Relaxed structures: ScGaAl2N4

Hydrostatic pressure was applied to ScGaAl2N4. The atoms and the lattice relaxed at each pressure.

ScGaAl2N4 (Pm), relaxed in r2SCAN (VASP):
{"group": "Pm", "cell": {"a": 5.079, "b": 3.223, "c": 5.665, "beta": 90.13}, "sites": [["Al", "1a", 0.9997, 0, 0.3256], ["Al", "1b", 0.504, 0.5, 0.1683], ["Ga", "1b", 0.0007, 0.5, 0.8413], ["N", "1a", 0.0917, 0, 0.6557], ["N", "1a", 0.6271, 0, 0.3099], ["N", "1b", 0.1266, 0.5, 0.1758], ["N", "1b", 0.6186, 0.5, 0.8589], ["Sc", "1a", 0.5115, 0, 0.6645]]}

ScGaAl2N4 (Pm), relaxed in PBEsol (Quantum ESPRESSO):
{"group": "Pm", "cell": {"a": 5.068, "b": 3.221, "c": 5.654, "beta": 90.08}, "sites": [["Al", "1a", 0.0001, 0, 0.3259], ["Al", "1b", 0.504, 0.5, 0.1686], ["Ga", "1b", 0.0012, 0.5, 0.8406], ["N", "1a", 0.094, 0, 0.6564], ["N", "1a", 0.6257, 0, 0.3123], ["N", "1b", 0.1253, 0.5, 0.1744], ["N", "1b", 0.6185, 0.5, 0.8568], ["Sc", "1a", 0.5112, 0, 0.6651]]}

ScGaAl2N4 (Pm), relaxed in mBEEF (VASP):
{"group": "Pm", "cell": {"a": 5.079, "b": 3.218, "c": 5.648, "beta": 90.24}, "sites": [["Al", "1a", 0.9995, 0, 0.3263], ["Al", "1b", 0.5041, 0.5, 0.167], ["Ga", "1b", 0.999, 0.5, 0.8436], ["N", "1a", 0.0903, 0, 0.6571], ["N", "1a", 0.628, 0, 0.3076], ["N", "1b", 0.1274, 0.5, 0.1767], ["N", "1b", 0.6193, 0.5, 0.8585], ["Sc", "1a", 0.5124, 0, 0.6632]]}

ScGaAl2N4 (Pm), at 4 GPa, relaxed in r2SCAN (VASP):
{"group": "Pm", "cell": {"a": 5.032, "b": 3.203, "c": 5.635, "beta": 90.15}, "sites": [["Al", "1a", 0.0002, 0, 0.3256], ["Al", "1b", 0.5041, 0.5, 0.1685], ["Ga", "1b", 0.0017, 0.5, 0.8416], ["N", "1a", 0.0909, 0, 0.6554], ["N", "1a", 0.6266, 0, 0.3096], ["N", "1b", 0.1261, 0.5, 0.1758], ["N", "1b", 0.6181, 0.5, 0.8593], ["Sc", "1a", 0.5124, 0, 0.6641]]}

ScGaAl2N4 (Pm), at 4 GPa, relaxed in PBEsol (Quantum ESPRESSO):
{"group": "Pm", "cell": {"a": 5.018, "b": 3.2, "c": 5.624, "beta": 90.09}, "sites": [["Al", "1a", 0.0007, 0, 0.3258], ["Al", "1b", 0.5041, 0.5, 0.1689], ["Ga", "1b", 0.0023, 0.5, 0.8407], ["N", "1a", 0.0931, 0, 0.6561], ["N", "1a", 0.6251, 0, 0.312], ["N", "1b", 0.1247, 0.5, 0.1744], ["N", "1b", 0.6179, 0.5, 0.8573], ["Sc", "1a", 0.5122, 0, 0.6648]]}

ScGaAl2N4 (Pm), at 4 GPa, relaxed in mBEEF (VASP):
{"group": "Pm", "cell": {"a": 5.044, "b": 3.194, "c": 5.615, "beta": 90.23}, "sites": [["Al", "1a", 0.0003, 0, 0.3264], ["Al", "1b", 0.5044, 0.5, 0.1672], ["Ga", "1b", 0.9988, 0.5, 0.8439], ["N", "1a", 0.0897, 0, 0.6571], ["N", "1a", 0.6283, 0, 0.3076], ["N", "1b", 0.1276, 0.5, 0.1766], ["N", "1b", 0.6191, 0.5, 0.8585], ["Sc", "1a", 0.5116, 0, 0.6627]]}

ScGaAl2N4 (Pm), at 8 GPa, relaxed in r2SCAN (VASP):
{"group": "Pm", "cell": {"a": 4.987, "b": 3.184, "c": 5.608, "beta": 90.16}, "sites": [["Al", "1a", 0.0007, 0, 0.3255], ["Al", "1b", 0.5042, 0.5, 0.1688], ["Ga", "1b", 0.0026, 0.5, 0.8419], ["N", "1a", 0.0901, 0, 0.6552], ["N", "1a", 0.6261, 0, 0.3094], ["N", "1b", 0.1255, 0.5, 0.1758], ["N", "1b", 0.6175, 0.5, 0.8596], ["Sc", "1a", 0.5133, 0, 0.6637]]}

ScGaAl2N4 (Pm), at 8 GPa, relaxed in PBEsol (Quantum ESPRESSO):
{"group": "Pm", "cell": {"a": 4.969, "b": 3.182, "c": 5.598, "beta": 90.1}, "sites": [["Al", "1a", 0.0013, 0, 0.3256], ["Al", "1b", 0.5043, 0.5, 0.1692], ["Ga", "1b", 0.0035, 0.5, 0.8409], ["N", "1a", 0.0921, 0, 0.6557], ["N", "1a", 0.6243, 0, 0.3118], ["N", "1b", 0.1238, 0.5, 0.1744], ["N", "1b", 0.6172, 0.5, 0.8578], ["Sc", "1a", 0.5134, 0, 0.6645]]}

ScGaAl2N4 (Pm), at 8 GPa, relaxed in mBEEF (VASP):
{"group": "Pm", "cell": {"a": 4.984, "b": 3.176, "c": 5.59, "beta": 90.15}, "sites": [["Al", "1a", 0.0004, 0, 0.3257], ["Al", "1b", 0.5047, 0.5, 0.1681], ["Ga", "1b", 0.0024, 0.5, 0.843], ["N", "1a", 0.0882, 0, 0.656], ["N", "1a", 0.6267, 0, 0.3081], ["N", "1b", 0.1264, 0.5, 0.1761], ["N", "1b", 0.6185, 0.5, 0.8594], ["Sc", "1a", 0.5126, 0, 0.6634]]}

ScGaAl2N4 (Pm), at 16 GPa, relaxed in r2SCAN (VASP):
{"group": "Pm", "cell": {"a": 4.897, "b": 3.153, "c": 5.567, "beta": 90.18}, "sites": [["Al", "1a", 0.002, 0, 0.3253], ["Al", "1b", 0.5047, 0.5, 0.1694], ["Ga", "1b", 0.0051, 0.5, 0.8422], ["N", "1a", 0.0882, 0, 0.6545], ["N", "1a", 0.6245, 0, 0.309], ["N", "1b", 0.1238, 0.5, 0.1758], ["N", "1b", 0.6159, 0.5, 0.8605], ["Sc", "1a", 0.5159, 0, 0.6632]]}

ScGaAl2N4 (Pm), at 16 GPa, relaxed in PBEsol (Quantum ESPRESSO):
{"group": "Pm", "cell": {"a": 4.868, "b": 3.152, "c": 5.559, "beta": 90.1}, "sites": [["Al", "1a", 0.003, 0, 0.3253], ["Al", "1b", 0.5051, 0.5, 0.1699], ["Ga", "1b", 0.0064, 0.5, 0.8411], ["N", "1a", 0.0898, 0, 0.655], ["N", "1a", 0.6223, 0, 0.3115], ["N", "1b", 0.1217, 0.5, 0.1742], ["N", "1b", 0.6151, 0.5, 0.8589], ["Sc", "1a", 0.5167, 0, 0.664]]}

ScGaAl2N4 (Pm), at 16 GPa, relaxed in mBEEF (VASP):
{"group": "Pm", "cell": {"a": 4.914, "b": 3.148, "c": 5.53, "beta": 90.12}, "sites": [["Al", "1a", 0.0017, 0, 0.3253], ["Al", "1b", 0.5052, 0.5, 0.1693], ["Ga", "1b", 0.0033, 0.5, 0.842], ["N", "1a", 0.087, 0, 0.6559], ["N", "1a", 0.6263, 0, 0.3083], ["N", "1b", 0.1257, 0.5, 0.176], ["N", "1b", 0.6179, 0.5, 0.8598], ["Sc", "1a", 0.513, 0, 0.6635]]}
